Relaxed structures: InAl7N8

One point defect at a time was put into InAl7N8: Al vacancy (site 1 of 5); Al vacancy (site 2 of 5); Al vacancy (site 3 of 5). The perfect cell has 32 atoms. Its lattice was held, and the atoms relaxed.

InAl7N8 (Cm), relaxed in HSE06:
{"group": "Cm", "cell": {"a": 10.154, "b": 6.311, "c": 7.455, "beta": 132.73}, "sites": [["Al", "2a", 0.3332, 0.5, 0.1699], ["Al", "2a", 0.4092, 0.5, 0.8298], ["Al", "2a", 0.4198, 0, 0.83], ["Al", "4b", 0.0821, 0.247, 0.6659], ["Al", "4b", 0.1697, 0.2502, 0.3374], ["In", "2a", 0.3326, 0, 0.1622], ["N", "2a", 0.0244, 0, 0.1681], ["N", "2a", 0.0409, 0.5, 0.1643], ["N", "2a", 0.0837, 0, 0.8067], ["N", "2a", 0.1097, 0.5, 0.8317], ["N", "4b", 0.2716, 0.2471, 0.6677], ["N", "4b", 0.3598, 0.2669, 0.3476]]}

A neutral Al vacancy (site 1 of 5) in InAl7N8 (Cm), 32-atom cell, spin-polarized, relaxed in r2SCAN:
31
Lattice="0 6.3139 0 0.0081 3.1569 -5.4783 -10.1775 0 0.015" pbc="T T T"
Al -5.05 3.167 -4.55
N -3.16 3.15 -4.549
Al -0.043 3.165 -4.506
Al -10.093 6.29 -4.478
N -8.183 6.335 -4.518
Al -5.124 6.303 -4.547
N -8.339 3.19 -4.391
N -3.256 6.279 -4.448
N -0.708 7.858 -3.862
N -5.723 4.721 -3.652
Al -2.583 7.848 -3.678
Al -7.61 7.941 -3.689
N -5.705 7.91 -3.666
Al -7.612 4.739 -3.629
Al -2.571 4.735 -3.646
N -0.637 4.745 -3.642
N -3.198 1.42 -1.917
N -8.012 1.788 -1.903
Al -10.144 4.738 -1.855
N -8.275 4.67 -1.899
N -3.22 4.796 -1.901
Al -5.085 1.578 -1.846
Al -5.083 4.735 -1.845
In -2.467 3.091 -0.922
N -5.695 3.167 -0.909
Al -7.633 3.256 -0.871
N -5.548 6.318 -0.902
Al -2.593 6.26 -0.915
In -7.687 6.364 -0.876
N -0.404 3.312 -0.786
N -0.697 6.086 -0.782

A neutral Al vacancy (site 1 of 5) in InAl7N8 (Cm), 32-atom cell, spin-polarized, relaxed in PBEsol (doubtful):
31
Lattice="0 6.3218 0 0.0084 3.1609 -5.4851 -10.1786 0 0.0155" pbc="T T T"
N -3.162 3.149 -4.553
Al -5.132 6.313 -4.553
Al -5.056 3.169 -4.549
Al -0.034 3.167 -4.518
Al -10.079 6.292 -4.481
N -8.175 6.349 -4.516
N -3.254 6.282 -4.465
N -8.332 3.204 -4.403
N -0.705 7.861 -3.888
N -5.716 4.727 -3.655
Al -2.572 4.735 -3.653
N -0.636 4.748 -3.651
N -5.709 7.92 -3.662
Al -2.582 7.854 -3.69
Al -7.628 7.959 -3.671
Al -7.606 4.752 -3.633
N -3.193 1.417 -1.919
N -8.083 1.807 -1.895
N -8.262 4.697 -1.898
Al -10.132 4.75 -1.864
N -3.218 4.786 -1.901
Al -5.09 1.585 -1.844
Al -5.09 4.735 -1.844
In -2.445 3.084 -0.927
N -5.701 3.17 -0.908
Al -7.651 3.261 -0.871
N -5.542 6.326 -0.901
Al -2.598 6.256 -0.911
In -7.685 6.402 -0.885
N -0.374 3.312 -0.794
N -0.706 6.073 -0.778

A neutral Al vacancy (site 2 of 5) in InAl7N8 (Cm), 32-atom cell, spin-polarized, relaxed in r2SCAN:
31
Lattice="0 6.3139 0 0.0081 3.1569 -5.4783 -10.1775 0 0.015" pbc="T T T"
Al -5.025 3.157 -4.552
N -3.129 3.157 -4.559
Al -0.065 3.157 -4.541
Al -10.127 6.314 -4.513
Al -5.137 6.314 -4.508
N -8.346 3.157 -4.39
N -3.253 6.314 -4.406
N -8.271 6.314 -4.284
N -5.711 4.71 -3.658
Al -2.548 4.745 -3.659
N -0.668 4.744 -3.666
N -5.711 7.917 -3.658
Al -2.548 7.883 -3.659
N -0.668 7.884 -3.666
Al -7.619 4.696 -3.647
Al -7.619 7.931 -3.647
N -8.364 1.538 -1.979
N -8.364 4.775 -1.979
Al -5.048 1.54 -1.873
N -3.179 1.457 -1.913
Al -0.031 1.569 -1.854
Al -0.031 4.745 -1.854
Al -5.048 4.774 -1.873
N -3.179 4.857 -1.913
N -5.368 3.157 -0.92
In -2.534 3.157 -0.888
N -0.409 3.157 -0.897
N -5.502 6.314 -0.903
Al -2.553 6.314 -0.92
N -0.639 6.314 -0.906
In -7.606 6.314 -0.841

A neutral Al vacancy (site 2 of 5) in InAl7N8 (Cm), 32-atom cell, spin-polarized, relaxed in PBEsol (doubtful):
31
Lattice="0 6.3218 0 0.0084 3.1609 -5.4851 -10.1786 0 0.0155" pbc="T T T"
Al -5.021 3.161 -4.569
N -3.124 3.161 -4.569
Al -0.066 3.161 -4.55
Al -5.125 6.322 -4.554
Al -10.162 6.322 -4.493
N -8.339 3.161 -4.422
N -3.233 6.322 -4.397
N -8.302 6.322 -4.185
Al -7.586 4.68 -3.652
N -5.697 4.717 -3.673
Al -2.551 4.747 -3.663
N -0.667 4.74 -3.667
N -5.697 7.926 -3.673
Al -2.551 7.897 -3.663
N -0.667 7.904 -3.667
Al -7.586 7.964 -3.652
N -8.378 1.536 -2.001
N -8.378 4.786 -2.001
N -3.165 1.453 -1.917
Al -5.049 1.572 -1.864
Al -0.052 1.571 -1.852
Al -5.049 4.75 -1.864
Al -0.052 4.75 -1.852
N -3.165 4.868 -1.917
N -5.38 3.161 -0.928
In -2.576 3.161 -0.886
N -0.414 3.161 -0.882
In -7.592 6.322 -0.869
N -5.498 6.322 -0.916
Al -2.555 6.322 -0.921
N -0.634 6.322 -0.904

A neutral Al vacancy (site 2 of 5) in InAl7N8 (Cm), 32-atom cell, spin-polarized, relaxed in HSE06:
31
Lattice="0 6.3114 0 0.0096 3.1557 -5.4761 -10.1544 0 0.0177" pbc="T T T"
N -3.12 3.156 -4.557
Al -5.011 3.156 -4.549
Al -0.066 3.156 -4.539
Al -10.103 6.311 -4.506
Al -5.123 6.311 -4.499
N -8.322 3.156 -4.392
N -3.243 6.311 -4.41
N -8.249 6.311 -4.274
N -5.696 4.708 -3.655
Al -2.544 4.745 -3.656
N -0.666 4.741 -3.665
N -5.696 7.915 -3.655
Al -2.544 7.878 -3.656
N -0.666 7.882 -3.665
Al -7.604 4.694 -3.643
Al -7.604 7.929 -3.643
N -8.343 1.534 -1.976
N -8.343 4.778 -1.976
Al -5.033 1.535 -1.874
N -3.169 1.463 -1.908
Al -0.032 1.568 -1.855
Al -0.032 4.744 -1.855
Al -5.033 4.776 -1.874
N -3.169 4.849 -1.908
N -5.363 3.156 -0.919
In -2.519 3.156 -0.886
N -0.407 3.156 -0.896
N -5.493 6.311 -0.902
Al -2.549 6.311 -0.92
N -0.638 6.311 -0.905
In -7.591 6.311 -0.84

A neutral Al vacancy (site 3 of 5) in InAl7N8 (Cm), 32-atom cell, spin-polarized, relaxed in r2SCAN:
31
Lattice="0 6.3139 0 0.0081 3.1569 -5.4783 -10.1775 0 0.015" pbc="T T T"
N -2.838 3.157 -4.605
Al -5.125 6.314 -4.572
Al -0.053 3.157 -4.543
Al -10.134 6.314 -4.54
N -8.251 6.314 -4.545
N -8.34 3.157 -4.36
N -3.243 6.314 -4.437
Al -2.536 4.779 -3.657
N -0.625 4.757 -3.651
Al -2.536 7.849 -3.657
N -0.625 7.87 -3.651
Al -7.683 4.745 -3.6
Al -7.683 7.883 -3.6
N -5.815 4.914 -3.543
N -5.815 7.714 -3.543
N -3.186 1.486 -1.931
Al -5.054 1.617 -1.856
Al -5.054 4.697 -1.856
N -3.186 4.828 -1.931
Al -10.161 1.578 -1.82
N -8.304 1.672 -1.848
N -8.304 4.642 -1.848
Al -10.161 4.735 -1.82
N -5.52 6.314 -1.099
Al -2.557 6.314 -1.002
Al -7.667 3.157 -0.905
N -5.694 3.157 -0.921
In -2.515 3.157 -0.904
N -0.428 3.157 -0.902
N -0.611 6.314 -0.923
In -7.568 6.314 -0.809

A neutral Al vacancy (site 3 of 5) in InAl7N8 (Cm), 32-atom cell, spin-polarized, relaxed in PBEsol (doubtful):
31
Lattice="0 6.3218 0 0.0084 3.1609 -5.4851 -10.1786 0 0.0155" pbc="T T T"
N -2.852 3.161 -4.624
Al -0.066 3.161 -4.553
Al -5.121 6.322 -4.576
Al -10.141 6.322 -4.545
N -8.253 6.322 -4.548
N -8.341 3.161 -4.362
N -3.24 6.322 -4.447
Al -2.543 4.77 -3.675
N -0.622 4.763 -3.656
Al -2.543 7.873 -3.675
N -0.622 7.88 -3.656
Al -7.684 4.756 -3.6
Al -7.684 7.887 -3.6
N -5.816 4.929 -3.539
N -5.816 7.714 -3.539
N -3.18 1.493 -1.938
Al -5.048 1.626 -1.858
Al -5.048 4.696 -1.858
N -3.18 4.829 -1.938
Al -10.168 1.577 -1.822
N -8.302 1.668 -1.842
Al -10.168 4.745 -1.822
N -8.302 4.654 -1.842
N -5.505 6.322 -1.102
Al -2.568 6.322 -0.998
Al -7.67 3.161 -0.9
N -5.699 3.161 -0.919
In -2.511 3.161 -0.906
N -0.424 3.161 -0.905
N -0.611 6.322 -0.927
In -7.555 6.322 -0.8

A neutral Al vacancy (site 3 of 5) in InAl7N8 (Cm), 32-atom cell, spin-polarized, relaxed in HSE06:
31
Lattice="0 6.3114 0 0.0096 3.1557 -5.4761 -10.1544 0 0.0177" pbc="T T T"
N -2.831 3.156 -4.602
Al -5.115 6.311 -4.567
Al -0.045 3.156 -4.541
Al -10.11 6.311 -4.537
N -8.231 6.311 -4.542
N -8.312 3.156 -4.361
N -3.233 6.311 -4.438
Al -2.527 4.782 -3.651
N -0.622 4.755 -3.65
Al -2.527 7.841 -3.651
N -0.622 7.868 -3.65
Al -7.666 4.745 -3.595
Al -7.666 7.878 -3.595
N -5.8 4.916 -3.537
N -5.8 7.707 -3.537
N -3.176 1.488 -1.927
Al -5.044 1.615 -1.853
Al -5.044 4.697 -1.853
N -3.176 4.823 -1.927
Al -10.139 1.578 -1.817
N -8.284 1.67 -1.844
N -8.284 4.641 -1.844
Al -10.139 4.733 -1.817
N -5.511 6.311 -1.098
Al -2.548 6.311 -1.006
Al -7.652 3.156 -0.903
N -5.68 3.156 -0.918
In -2.51 3.156 -0.902
N -0.432 3.156 -0.902
N -0.609 6.311 -0.922
In -7.556 6.311 -0.813
